Relaxed structures: Sn3SeTe2

Films of Sn3SeTe2 with (10-10) faces were cut to different thicknesses. Each has the bulk's composition, and bare surfaces. Indices refer to the conventional cell of the ordered crystal (P-3m1). On the cubic axes of the simpler crystal in which Se and Te aren't told apart, (10-10) is of the type {211}. The in-plane lattice was held at the bulk's, and all atoms relaxed.

The (10-10) surface of Sn3SeTe2 (P-3m1), 3.8 Å film, relaxed in PBEsol:
6
Lattice="4.3653 0 0 0 10.6817 0 0 0 15.52" pbc="T T F"
Sn 0 9.205 6.719
Te 0 3.419 6.771
Se 2.183 0 7.76
Sn 2.183 5.341 7.76
Te 0 7.262 8.749
Sn 0 1.477 8.801

The (10-10) surface of Sn3SeTe2 (P-3m1), 11.3 Å film, relaxed in PBEsol:
18
Lattice="4.3653 0 0 0 10.6817 0 0 0 23.08" pbc="T T F"
Te 0 3.283 6.437
Sn 0 9.049 6.868
Sn 2.183 4.981 7.467
Se 2.183 10.543 7.801
Sn 0 1.72 8.954
Te 0 7.179 9.09
Te 2.183 3.558 10.154
Sn 2.183 9.063 10.333
Se 0 0 11.54
Sn 0 5.341 11.54
Sn 2.183 1.619 12.747
Te 2.183 7.124 12.926
Te 0 3.503 13.99
Sn 0 8.962 14.126
Se 2.183 0.138 15.279
Sn 2.183 5.7 15.613
Sn 0 1.633 16.212
Te 0 7.399 16.643
